Crystal record: RuCo2Si4 (R-3m)

RuCo2Si4 was modelled from PtNi2Si4 (R-3m) by replacing Pt by Ru, then replacing Ni by Co.

Our DFT code relaxed the cell in r2SCAN, with our DFT code's soft PAW datasets, plane waves to 500 eV, Gaussian smearing of 0.1 eV. A copy was also relaxed with the hybrid HSE06 (our DFT code) and PBEsol (VASP).

Computing times, on virtual CPUs of a shared AMD EPYC server
Method | k-points | One run
r2SCAN (our DFT code) | 12×12×12 | 74 s on 1 CPU
r2SCAN (VASP) | 12×12×12 | not given
PBEsol (VASP) | 12×12×12 | not given
r2SCAN (our DFT code, second run) | 12×12×12 | 47 s on 1 CPU
HSE06 (our DFT code) | 10×10×10 | 59 s on 8 CPUs
RPA@r2SCAN (VASP) | n/a | not given
One run is the wall time to compute the 7-atom cell from scratch, at fixed geometry with those k-points, plus any analysis of its bands, orbitals and charges, which differs between methods. The RPA's time for a cell covers about twenty starts of its program, on the primitive cell and several k-meshes, which count as one run.

A machine-learned potential finds that this structure, once disturbed, distorts and gains at least 51 meV per atom. The properties listed below are for a state with no moment on Co. HSE06 tends to make a metal's bands too wide and its moments too large, so a GGA is often nearer to measurement. The density of states is a broadened average over interpolated bands, and can be 20% or more from the value at the Fermi level itself.

The crystal is trigonal (R-3m). Its primitive cell in fractional coordinates:
a, b, c = 3.522, 3.522, 8.752 Å; α, β, γ = 101.61°, 101.61°, 60°
Si 0.1936 0.1936 0.5808
Si 0.8064 0.8064 0.4192
Si 0.3892 0.3892 0.1677
Si 0.6108 0.6108 0.8323
Co 0.1021 0.1021 0.3064
Co 0.8979 0.8979 0.6936
Ru 0 0 0

Property | Method and value
Formation energy (eV/atom) | r2SCAN gives −0.291, HSE06 gives −0.241, PBEsol gives −0.444
Volume per atom (Å³) | r2SCAN gives 13.06, HSE06 gives 12.85, PBEsol gives 12.96
Density of states at E_F (states/eV per atom) | r2SCAN gives 0.48, HSE06 gives 0.30, PBEsol gives 0.49

It has no band gap in r2SCAN, and the states at the Fermi level are mainly Co d and Ru d. It has none in HSE06 either. The tight-binding model GFN1-xTB disagrees on the volume per atom, giving 14.26 Å³.

At 0 K, the machine-learned potential MACE-MPA-0 finds it unstable against strain. The RPA's numerical error is about 5 meV per atom in a crystal with a clear gap and 15 in one without, or at times three times that, so it doesn't resolve smaller differences. Its formation energies count from magnetic elements whose own energies can be 0.1 to 0.2 eV per atom off. In RPA@r2SCAN (VASP), at the r2SCAN geometry, this crystal's formation energy from the elements is −0.207 eV/atom.